Relaxed structures: GeSiO4

One point defect at a time was put into GeSiO4: Si-on-Ge antisite; Ge interstitial. The perfect cell has 24 atoms. Its lattice was held, and the atoms relaxed.

A neutral Si-on-Ge antisite in GeSiO4 (C2221), 24-atom cell, relaxed in PBEsol (GPAW):
{"group": "C2", "cell": {"a": 15.668, "b": 7.042, "c": 7.046, "beta": 116.73}, "sites": [["Ge", "2b", 0, 0.5621, 0.5], ["Ge", "4c", 0.2498, 0.9365, 0.7505], ["O", "4c", 0.0294, 0.2038, 0.2079], ["O", "4c", 0.0304, 0.7112, 0.7204], ["O", "4c", 0.0942, 0.9398, 0.0431], ["O", "4c", 0.1024, 0.4294, 0.546], ["O", "4c", 0.1444, 0.0608, 0.5905], ["O", "4c", 0.1478, 0.5762, 0.1088], ["O", "4c", 0.2216, 0.2796, 0.4069], ["O", "4c", 0.2231, 0.7974, 0.9249], ["Si", "2a", 0, 0.0671, 0], ["Si", "4c", 0.1239, 0.2446, 0.4328], ["Si", "4c", 0.1244, 0.7561, 0.9446]]}

A neutral Ge interstitial in GeSiO4 (C2221), 24-atom cell, relaxed in PBEsol (GPAW):
25
Lattice="7.0423 0 0 0 -7.0462 0 -3.5211 -3.5231 -6.9968" pbc="T T T"
O 0.136 -8.297 -6.738
O 3.441 -4.664 -5.875
O -1.179 -3.31 -5.85
Si -0.007 -9.286 -5.462
O 2.038 -6.886 -5.39
O 1.414 -3.013 -5.128
Si 3.156 -5.836 -4.784
O 4.5 -6.743 -4.542
O -0.305 -8.449 -4.076
Ge 2.152 -3.349 -3.57
Ge -1.168 -7.046 -3.524
O 2.736 -5.01 -3.432
O -0.073 -5.71 -3.222
O 3.434 -2.213 -3.139
O 0.865 -3.34 -2.331
O 5.305 -7.676 -1.931
Si 0.005 -4.698 -1.915
Si 3.761 -1.303 -1.808
O 2.77 -7.083 -1.7
O 5.505 -4.296 -1.561
Ge -0.189 -1.683 -0.659
O 0.731 -5.333 -0.605
Ge 1.493 -6.946 -0.434
O 3.79 -2.168 -0.426
Ge 4.884 -3.54 -0.055
